Orthorhombic K2AuCuO4 from first principles

K2AuCuO4 was built from Cs2AuCuO4 (Amm2; itself made from CsCuO2 by substitution) by replacing Cs by K. Relaxed with PBEsol (GPAW) in place of PBEsol (ABINIT), this cell has proportions that differ by 2%, so its geometry is uncertain.

Method
Structure relaxed by PBEsol in the program ABINIT. Also run on that structure: mBJ (VASP) and PBEsol+U (Quantum ESPRESSO; U = 6 eV on Cu 3d with ortho-atomic projectors). Relaxed separately: local-orbital LDA+U (SIESTA; U = 4.5 eV on Cu 3d).

Computing times, on virtual CPUs of a shared server
Method | k-points | One run
PBEsol (ABINIT) | 5×6×6 | 6.2 min on 16 CPUs
PBEsol+U (Quantum ESPRESSO) | 5×6×6 | not given
LDA+U (SIESTA) | 5×6×6 | not given
mBJ (VASP) | 5×6×6 | not given
One run is the wall time to compute the 8-atom cell from scratch, at fixed geometry with those k-points, plus any analysis of its bands, orbitals and charges, which differs between methods.

Structure
The crystal is orthorhombic (Amm2). Its primitive cell in fractional coordinates:
a, b, c = 5.729, 6.206, 6.206 Å; α, β, γ = 41.75°, 90°, 90°
O 0.7358 0.8918 0.8918
O 0.7258 0.1092 0.1092
O 0.2742 0.1092 0.1092
O 0.2642 0.8918 0.8918
Cu 0.5 0.998 0.998
K 0.5 0.6989 0.6989
K 0 0.2977 0.2977
Au 0 0.0033 0.0033

K has 6 O at 2.61 to 2.89 Å; Cu has 4 O at 1.83 Å; Au has 4 O at 1.99 Å.

Properties
Band gap (eV): mBJ gives 1.86, PBEsol+U gives 0.75, LDA+U gives 0.51
Formation energy (eV/atom): PBEsol gives −0.933
Volume per atom (Å³): PBEsol gives 18.36, LDA+U gives 16.89
Harmonic-mean electron mass (m_e): PBEsol+U gives 1.371
Highest TO phonon at Γ (cm⁻¹): LDA+U gives 648

Stability
At 0 K, LDA+U finds no imaginary vibration at the zone centre.